Relaxed structures: WO3

Shear strain was applied to WO3 between [11-20] and [1-100]. The strain is the decrease of the right angle between them, in hundredths of a radian. Only the atoms relaxed in the strained cells.

WO3 (P6/mmm), +1.5% shear strain between [11-20] and [1-100], relaxed in PBE (VASP):
{"group": "P2/m", "cell": {"a": 7.411, "b": 3.834, "c": 7.459, "beta": 119.35}, "sites": [["O", "1e", 0.5, 0.5, 0], ["O", "1f", 0, 0.5, 0.5], ["O", "1h", 0.5, 0.5, 0.5], ["O", "2m", 0.2144, 0, 0.428], ["O", "2m", 0.2146, 0, 0.7847], ["O", "2m", 0.429, 0, 0.2153], ["W", "1c", 0, 0, 0.5], ["W", "1d", 0.5, 0, 0], ["W", "1g", 0.5, 0, 0.5]]}

WO3 (P6/mmm), +3% shear strain between [11-20] and [1-100], relaxed in PBE (VASP):
{"group": "P2/m", "cell": {"a": 7.362, "b": 3.834, "c": 7.46, "beta": 118.71}, "sites": [["O", "1e", 0.5, 0.5, 0], ["O", "1f", 0, 0.5, 0.5], ["O", "1h", 0.5, 0.5, 0.5], ["O", "2m", 0.2142, 0, 0.4268], ["O", "2m", 0.2145, 0, 0.784], ["O", "2m", 0.4292, 0, 0.2161], ["W", "1c", 0, 0, 0.5], ["W", "1d", 0.5, 0, 0], ["W", "1g", 0.5, 0, 0.5]]}

WO3 (P6/mmm), +4.5% shear strain between [11-20] and [1-100], relaxed in PBE (VASP):
{"group": "P2/m", "cell": {"a": 7.314, "b": 3.834, "c": 7.461, "beta": 118.05}, "sites": [["O", "1e", 0.5, 0.5, 0], ["O", "1f", 0, 0.5, 0.5], ["O", "1h", 0.5, 0.5, 0.5], ["O", "2m", 0.214, 0, 0.4254], ["O", "2m", 0.2144, 0, 0.7833], ["O", "2m", 0.4294, 0, 0.217], ["W", "1c", 0, 0, 0.5], ["W", "1d", 0.5, 0, 0], ["W", "1g", 0.5, 0, 0.5]]}
